Cubic ScCu2Zn from first principles

This crystal was built from ScAu2Zn (Fm-3m) by replacing Au by Cu, then rearranging the Sc and Zn atoms into a pattern of space group Pm-3m.

How was it computed?
The geometry is from r2SCAN (VASP, 500 eV cutoff) under symmetry constraints. Single-point runs followed with LDA (VASP). Values from PBEsol (GPAW) and the machine-learned potential PET-OMAD-S follow a separate relaxation.

Computing times, on virtual CPUs of a shared AMD EPYC server
Method | k-points | One run
r2SCAN (VASP) | 5×5×5 | not given
r2SCAN (GPAW) | 5×5×5 | 27 min on 8 CPUs
PBEsol (GPAW) | 5×5×5 | 2.2 min on 8 CPUs
LDA (VASP) | 5×5×5 | not given
OFR2 (VASP) | 5×5×5 | not given
PET-OMAD-S | n/a | under 1 s on 1 CPU
One run is the wall time to compute the 16-atom cell from scratch, at fixed geometry with those k-points, plus any analysis of its bands, orbitals and charges, which differs between methods.

The density of states is a broadened average over interpolated bands, and can be 20% or more from the value at the Fermi level itself.

Where are the atoms?
Cubic, Pm-3m (No. 221), with a = 6.170 Å
Sc 3d (0, 0, 1/2), 1a (0, 0, 0)
Zn 1b (1/2, 1/2, 1/2), 3c (0, 1/2, 1/2)
Cu 8g (0.268, 0.268, 0.268)

What does the calculation predict?
Formation energy (eV/atom): r2SCAN gives −0.202, PBEsol gives −0.208, PET-OMAD-S gives −0.203
Volume per atom (Å³): r2SCAN gives 14.68, PBEsol gives 14.40, PET-OMAD-S gives 14.35
Bulk modulus (GPa): PET-OMAD-S gives 104
Density of states within 0.4 eV of E_F (states/eV per atom): r2SCAN gives 0.48, PBEsol gives 0.56, LDA gives 0.60

It has no band gap in r2SCAN, and the states at the Fermi level are mainly Sc d and Cu d.

What is known of its stability?
At 0 K, PET-OMAD-S finds no imaginary vibration at the zone centre. In r2SCAN another ordering, of space group Fm-3m, lies 61 meV/atom lower.